Relaxed structures: Ga4Al4As5Sb3

In Ga4Al4As5Sb3, one Ga atom in 12 (site 2 of 4) was replaced by Zn or Sn. All runs used one cell of 48 atoms, in which the atoms and the lattice relaxed.

Ga4Al4As5Sb3 (P3m1), relaxed in r2SCAN (VASP):
{"group": "P3m1", "cell": {"a": 4.13, "c": 27.295}, "sites": [["Al", "1b", "1/3", "2/3", 0.2452], ["Al", "1b", "1/3", "2/3", 0.4981], ["Al", "1c", "2/3", "1/3", 0.1266], ["Al", "1c", "2/3", "1/3", 0.6338], ["As", "1b", "1/3", "2/3", 0.8438], ["As", "1c", "2/3", "1/3", 0.2171], ["As", "1c", "2/3", "1/3", 0.4703], ["As", "1c", "2/3", "1/3", 0.7242], ["As", "1c", "2/3", "1/3", 0.9631], ["Ga", "1b", "1/3", "2/3", 0.7532], ["Ga", "1b", "1/3", "2/3", 0.9918], ["Ga", "1c", "2/3", "1/3", 0.38], ["Ga", "1c", "2/3", "1/3", 0.8725], ["Sb", "1b", "1/3", "2/3", 0.089], ["Sb", "1b", "1/3", "2/3", 0.3432], ["Sb", "1b", "1/3", "2/3", 0.596]]}

Ga4Al4As5Sb3 (P3m1), relaxed in PBEsol (VASP):
{"group": "P3m1", "cell": {"a": 4.125, "c": 27.233}, "sites": [["Al", "1b", "1/3", "2/3", 0.245], ["Al", "1b", "1/3", "2/3", 0.4982], ["Al", "1c", "2/3", "1/3", 0.1263], ["Al", "1c", "2/3", "1/3", 0.6343], ["As", "1b", "1/3", "2/3", 0.844], ["As", "1c", "2/3", "1/3", 0.2171], ["As", "1c", "2/3", "1/3", 0.4703], ["As", "1c", "2/3", "1/3", 0.7248], ["As", "1c", "2/3", "1/3", 0.9632], ["Ga", "1b", "1/3", "2/3", 0.7534], ["Ga", "1b", "1/3", "2/3", 0.9912], ["Ga", "1c", "2/3", "1/3", 0.3801], ["Ga", "1c", "2/3", "1/3", 0.8724], ["Sb", "1b", "1/3", "2/3", 0.0885], ["Sb", "1b", "1/3", "2/3", 0.3431], ["Sb", "1b", "1/3", "2/3", 0.596]]}

Zn substituting for Ga (site 2 of 4) in Ga4Al4As5Sb3 (P3m1), 1 in 12, spin-polarized, relaxed in r2SCAN (VASP):
{"group": "P31m", "cell": {"a": 7.126, "c": 27.398}, "sites": [["Al", "1a", 0, 0, 0.5006], ["Al", "1a", 0, 0, 0.7549], ["Al", "2b", "1/3", "2/3", 0.5016], ["Al", "2b", "1/3", "2/3", 0.7548], ["Al", "3c", 0, 0.6642, 0.3633], ["Al", "3c", 0, 0.667, 0.873], ["As", "1a", 0, 0, 0.1573], ["As", "2b", "1/3", "2/3", 0.157], ["As", "3c", 0, 0.6658, 0.0375], ["As", "3c", 0, 0.666, 0.2749], ["As", "3c", 0, 0.6667, 0.7828], ["As", "3c", 0, 0.6672, 0.5296], ["Ga", "1a", 0, 0, 0.0098], ["Ga", "2b", "1/3", "2/3", 0.0092], ["Ga", "2b", "1/3", "2/3", 0.2479], ["Ga", "3c", 0, 0.6669, 0.6191], ["Ga", "3c", 0, 0.6697, 0.1287], ["Sb", "1a", 0, 0, 0.4032], ["Sb", "1a", 0, 0, 0.6571], ["Sb", "1a", 0, 0, 0.9119], ["Sb", "2b", "1/3", "2/3", 0.4046], ["Sb", "2b", "1/3", "2/3", 0.657], ["Sb", "2b", "1/3", "2/3", 0.9116], ["Zn", "1a", 0, 0, 0.2471]]}

Zn substituting for Ga (site 2 of 4) in Ga4Al4As5Sb3 (P3m1), 1 in 12, spin-polarized, relaxed in PBEsol (VASP):
{"group": "P31m", "cell": {"a": 7.112, "c": 27.356}, "sites": [["Al", "1a", 0, 0, 0.5004], ["Al", "1a", 0, 0, 0.7548], ["Al", "2b", "1/3", "2/3", 0.5015], ["Al", "2b", "1/3", "2/3", 0.7548], ["Al", "3c", 0, 0.6641, 0.3631], ["Al", "3c", 0, 0.6671, 0.8731], ["As", "1a", 0, 0, 0.1575], ["As", "2b", "1/3", "2/3", 0.1569], ["As", "3c", 0, 0.6658, 0.0377], ["As", "3c", 0, 0.6667, 0.7828], ["As", "3c", 0, 0.6673, 0.5296], ["As", "3c", 0, 0.6673, 0.2743], ["Ga", "1a", 0, 0, 0.0101], ["Ga", "2b", "1/3", "2/3", 0.0094], ["Ga", "2b", "1/3", "2/3", 0.248], ["Ga", "3c", 0, 0.667, 0.6191], ["Ga", "3c", 0, 0.6696, 0.1288], ["Sb", "1a", 0, 0, 0.4032], ["Sb", "1a", 0, 0, 0.6571], ["Sb", "1a", 0, 0, 0.9125], ["Sb", "2b", "1/3", "2/3", 0.4046], ["Sb", "2b", "1/3", "2/3", 0.657], ["Sb", "2b", "1/3", "2/3", 0.912], ["Zn", "1a", 0, 0, 0.2472]]}

Sn substituting for Ga (site 2 of 4) in Ga4Al4As5Sb3 (P3m1), 1 in 12, spin-polarized, relaxed in r2SCAN (VASP):
{"group": "P31m", "cell": {"a": 7.2, "c": 27.304}, "sites": [["Al", "1a", 0, 0, 0.5015], ["Al", "1a", 0, 0, 0.7553], ["Al", "2b", "1/3", "2/3", 0.5037], ["Al", "2b", "1/3", "2/3", 0.755], ["Al", "3c", 0, 0.6613, 0.368], ["Al", "3c", 0, 0.6668, 0.8732], ["As", "1a", 0, 0, 0.1517], ["As", "2b", "1/3", "2/3", 0.155], ["As", "3c", 0, 0.6394, 0.2777], ["As", "3c", 0, 0.666, 0.0354], ["As", "3c", 0, 0.6666, 0.7826], ["As", "3c", 0, 0.6678, 0.5302], ["Ga", "1a", 0, 0, 0.0078], ["Ga", "2b", "1/3", "2/3", 0.0075], ["Ga", "2b", "1/3", "2/3", 0.2452], ["Ga", "3c", 0, 0.6636, 0.1259], ["Ga", "3c", 0, 0.6675, 0.6207], ["Sb", "1a", 0, 0, 0.4024], ["Sb", "1a", 0, 0, 0.6572], ["Sb", "1a", 0, 0, 0.9103], ["Sb", "2b", "1/3", "2/3", 0.4061], ["Sb", "2b", "1/3", "2/3", 0.6568], ["Sb", "2b", "1/3", "2/3", 0.9101], ["Sn", "1a", 0, 0, 0.2494]]}

Sn substituting for Ga (site 2 of 4) in Ga4Al4As5Sb3 (P3m1), 1 in 12, spin-polarized, relaxed in PBEsol (VASP):
{"group": "P31m", "cell": {"a": 7.189, "c": 27.245}, "sites": [["Al", "1a", 0, 0, 0.5014], ["Al", "1a", 0, 0, 0.7554], ["Al", "2b", "1/3", "2/3", 0.5039], ["Al", "2b", "1/3", "2/3", 0.755], ["Al", "3c", 0, 0.6613, 0.3679], ["Al", "3c", 0, 0.6669, 0.8734], ["As", "1a", 0, 0, 0.1516], ["As", "2b", "1/3", "2/3", 0.1547], ["As", "3c", 0, 0.6397, 0.2773], ["As", "3c", 0, 0.666, 0.0353], ["As", "3c", 0, 0.6665, 0.7826], ["As", "3c", 0, 0.6681, 0.5303], ["Ga", "1a", 0, 0, 0.0082], ["Ga", "2b", "1/3", "2/3", 0.0077], ["Ga", "2b", "1/3", "2/3", 0.2448], ["Ga", "3c", 0, 0.6638, 0.126], ["Ga", "3c", 0, 0.6677, 0.6208], ["Sb", "1a", 0, 0, 0.4024], ["Sb", "1a", 0, 0, 0.6573], ["Sb", "1a", 0, 0, 0.9107], ["Sb", "2b", "1/3", "2/3", 0.4062], ["Sb", "2b", "1/3", "2/3", 0.6567], ["Sb", "2b", "1/3", "2/3", 0.9105], ["Sn", "1a", 0, 0, 0.2495]]}
